Relaxed structures: Ba6PtS5

In Ba6PtS5, one S atom in 15 (site 3 of 3) was replaced by P or Cl. All runs used one cell of 36 atoms, in which the atoms and the lattice relaxed.

Ba6PtS5 (C2/m), relaxed in r2SCAN:
{"group": "C2/m", "cell": {"a": 7.862, "b": 13.618, "c": 7.864, "beta": 109.49}, "sites": [["Ba", "4i", 0.2499, 0.5, 0.2502], ["Ba", "8j", 0.25, 0.1667, 0.2497], ["Pt", "2a", 0, 0, 0], ["S", "2d", 0, 0.5, 0.5], ["S", "4g", 0, 0.3335, 0], ["S", "4h", 0, 0.1674, 0.5]]}

Ba6PtS5 (C2/m), relaxed in PBEsol:
{"group": "C2/m", "cell": {"a": 7.743, "b": 13.412, "c": 7.747, "beta": 109.49}, "sites": [["Ba", "4i", 0.2496, 0, 0.7501], ["Ba", "8j", 0.2496, 0.1664, 0.2493], ["Pt", "2a", 0, 0, 0], ["S", "2d", 0, 0.5, 0.5], ["S", "4g", 0, 0.3336, 0], ["S", "4h", 0, 0.1677, 0.5]]}

P substituting for S (site 3 of 3) in Ba6PtS5 (C2/m), 1 in 15, spin-polarized, relaxed in r2SCAN:
36
Lattice="1.3244 -6.8324 7.3958 1.3244 6.8324 7.3958 -10.522 0 7.3826" pbc="T T T"
S -5.233 -0.013 3.691
Ba -3.947 -2.276 5.543
Ba 0.007 0.003 5.536
Ba -3.938 2.278 5.547
Ba 0.006 4.551 5.542
S -6.565 -2.296 7.412
S 1.316 -2.296 7.37
Pt -2.624 -0.002 7.391
S -6.567 2.273 7.386
S 1.318 2.273 7.397
Ba -1.302 -2.276 9.239
Ba -9.236 -2.23 9.213
Ba -5.256 0.003 9.247
Ba -1.311 2.278 9.236
Ba -5.255 4.551 9.241
Ba -1.3 6.831 9.237
Ba -5.196 -4.547 9.251
P -7.885 -4.546 11.083
S 0.014 -4.546 11.083
S -3.912 -2.273 11.092
S -7.885 0.021 11.083
S -0.016 -0.013 11.092
S -3.938 2.287 11.095
S -7.885 4.523 11.083
S -0.012 4.559 11.086
Ba -2.624 -0.002 12.942
Ba -6.572 2.276 12.947
Ba 1.272 2.285 12.928
Ba -6.524 6.784 12.94
Ba -6.534 -2.23 12.953
S -1.3 -2.274 14.787
Pt -5.253 0.019 14.814
S -1.3 2.275 14.787
Ba -7.874 -4.556 16.614
Ba -7.922 -0.048 16.621
Pt -7.869 0.019 22.143

P substituting for S (site 3 of 3) in Ba6PtS5 (C2/m), 1 in 15, spin-polarized, relaxed in PBEsol:
36
Lattice="1.2995 -6.7219 7.2975 1.2995 6.7219 7.2975 -10.339 0 7.2871" pbc="T T T"
Ba -2.566 -0.004 1.815
S -5.141 -0.005 3.635
Ba -3.87 -2.229 5.464
Ba 0.001 0.002 5.465
Ba -3.871 2.238 5.477
S -6.433 -2.251 7.295
S 1.273 -2.251 7.293
Pt -2.58 -0.001 7.294
S -6.45 2.236 7.295
S 1.29 2.236 7.293
Ba -5.125 -4.472 9.113
Ba -9.059 -2.205 9.08
Ba -1.29 -2.229 9.124
Ba -5.161 0.002 9.123
Ba -1.289 2.237 9.112
P -7.749 -4.465 10.938
S 0.009 -4.467 10.937
S -3.865 -2.249 10.95
S -7.749 0.012 10.938
S -3.87 2.255 10.948
S -7.749 4.45 10.938
S 0.004 4.473 10.936
S -0.019 -0.005 10.953
Ba -6.44 -2.205 12.795
Ba 1.306 -2.238 12.768
Ba -2.594 -0.004 12.774
Ba -6.458 2.236 12.775
Ba 1.265 2.25 12.773
Ba -6.419 6.685 12.773
S -1.28 -2.232 14.592
Pt -5.183 0.003 14.611
S -1.28 2.235 14.592
Ba -7.741 -4.486 16.397
Ba -3.867 -2.238 16.416
Ba -7.78 -0.037 16.4
Pt -7.717 0.003 21.86

Cl substituting for S (site 3 of 3) in Ba6PtS5 (C2/m), 1 in 15, spin-polarized, relaxed in r2SCAN:
36
Lattice="1.2984 -6.7994 7.4272 1.2984 6.7994 7.4272 -10.4997 0 7.4468" pbc="T T T"
Ba -2.633 -0.01 1.884
Ba -0.08 -4.536 5.63
Ba -3.937 -2.263 5.57
Ba -0.013 0.009 5.56
Ba -3.934 2.27 5.591
Ba -0.001 4.535 5.581
Pt -2.634 -0.012 7.434
S -6.568 -2.277 7.462
Ba -1.332 -2.263 9.298
Ba -5.255 0.009 9.308
Ba -9.195 2.25 9.297
Ba -1.335 2.27 9.276
S -0.022 -4.512 11.145
S -3.977 -2.301 11.142
S 0 0.015 11.144
S -3.97 -6.784 11.15
Cl -7.884 -4.497 11.157
S -7.884 -0.038 11.157
S -3.949 2.287 11.15
S -7.884 4.529 11.157
S 0.007 4.498 11.153
Ba -2.636 -0.01 12.984
Ba -6.574 2.25 13.017
Ba -6.518 6.724 13.046
Ba -6.516 -2.177 13.092
Pt -9.192 -6.776 14.839
S -5.285 -4.543 14.841
S -9.2 -2.277 14.852
S -1.336 -2.255 14.861
Pt -5.278 0.024 14.903
S -9.185 2.256 14.9
S -1.336 2.26 14.861
Ba -7.954 4.622 16.65
Ba -3.969 -2.265 16.714
Ba -7.952 -0.076 16.695
Ba -3.89 2.263 16.665

Cl substituting for S (site 3 of 3) in Ba6PtS5 (C2/m), 1 in 15, spin-polarized, relaxed in PBEsol:
36
Lattice="1.2857 -6.7001 7.3081 1.2857 6.7001 7.3081 -10.3264 0 7.3151" pbc="T T T"
Ba -2.582 -0.009 1.84
Ba -0.079 -4.462 5.531
Ba -3.871 -2.225 5.475
Ba -0.011 0.009 5.475
Ba -3.866 2.231 5.496
Ba -0.003 4.462 5.487
S -6.459 -2.244 7.334
Pt -2.585 -0.013 7.31
Ba -5.091 -4.462 9.09
Ba -1.299 -2.225 9.146
Ba -5.159 0.009 9.146
Ba -9.036 2.221 9.14
Ba -1.305 2.231 9.125
Ba -5.167 4.462 9.134
S -3.898 -6.685 10.961
Cl -7.748 -4.439 10.968
S -0.007 -4.449 10.957
S -3.904 -2.265 10.964
S -7.748 -0.038 10.968
S 0.014 0.015 10.968
S -3.877 2.251 10.972
S 0.02 4.435 10.965
Ba -2.588 -0.009 12.781
Ba -6.461 2.221 12.796
Ba -6.407 6.627 12.833
Ba -6.405 -2.151 12.87
S -5.187 -4.476 14.595
S -9.037 -2.244 14.602
S -1.299 -2.224 14.619
S -9.024 2.224 14.649
S -1.299 2.229 14.619
Pt -5.179 0.025 14.66
Ba -7.803 -0.073 16.411
Ba -7.806 4.549 16.375
S -6.463 -2.231 18.276
Pt -7.746 0.025 21.892
